Monoclinic C18H10Br2O2S2 from first principles

This crystal was derived from C18H10Cl2O2S2 (P21/c) by replacing Cl by Br.

The DFT code relaxed the cell in r2SCAN+D3(BJ), with the DFT code's soft PAW datasets, plane waves to 500 eV, Gaussian smearing of 0.02 eV. A copy was also relaxed with the hybrid HSE06+D3(BJ).

Computing times, on virtual CPUs of a shared AMD EPYC server
Method | k-points | One run
r2SCAN+D3(BJ) | 4×1×2 | 96 s on 2 CPUs
r2SCAN+D3(BJ)-ATM | 4×1×2 | 45 s on 2 CPUs
HSE06+D3(BJ) | 3×1×2 | 2 min on 2 CPUs
One run is the wall time to compute the 68-atom cell from scratch, at fixed geometry with those k-points, plus any analysis of its bands, orbitals and charges, which differs between methods. Semilocal runs correct the energies, forces and stresses of HSE06+D3(BJ) for a coarse k-mesh, and a single run's time leaves them out.

The formation energy's elemental references include the Br2 molecule, diamond-cubic C and the S8 molecule. HSE06+D3(BJ): In tests on layered crystals, this functional made a layer's own lattice about 1% too small, and put the layers about 3% too close. The HSE06+D3(BJ) k-mesh is coarse, which can put its gap about 0.05 eV off.

data_C18H10Br2O2S2
_symmetry_space_group_name_H-M 'P21/c'
_symmetry_Int_Tables_number 14
_cell_length_a 4.828
_cell_length_b 16.064
_cell_length_c 10.238
_cell_angle_alpha 90
_cell_angle_beta 97.83
_cell_angle_gamma 90
loop_
_atom_site_label
_atom_site_fract_x
_atom_site_fract_y
_atom_site_fract_z
H1 0.3559 0.0206 0.3453
H2 0.6016 0.2537 0.1298
H3 0.3279 0.1755 0.2545
H4 0.0248 0.2267 0.2939
H5 0.311 0.2148 0.4161
C1 0.3907 0.4587 0.2842
C2 0.5679 0.4623 0.1887
C3 0.3653 0.3074 0.2721
C4 0.542 0.3105 0.1757
C5 0.2915 0.383 0.3273
C6 0.0792 0.4854 0.4552
C7 0.6386 0.3868 0.1359
C8 0.2527 0.2261 0.311
C9 0.1098 0.3948 0.4286
O1 0.0069 0.8418 0.0122
S1 0.7343 0.0476 0.141
Br1 0.1349 0.613 0.0004

Method | Band gap (eV) | Formation energy (eV/atom) | Volume per atom (Å³) | Harmonic-mean electron mass (m_e)
r2SCAN+D3(BJ) | 1.28 | −0.134 | 11.57 | 1.396
HSE06+D3(BJ) | 1.91 | −0.095 | 11.68 | 1.469

In r2SCAN+D3(BJ) the gap is nearly direct; the valence edge is mainly S p and C p; the conduction edge is mainly C p and O p. The machine-learned potential MACE-MPA-0+D3(BJ) has no result, as it relaxes the crystal to another structure.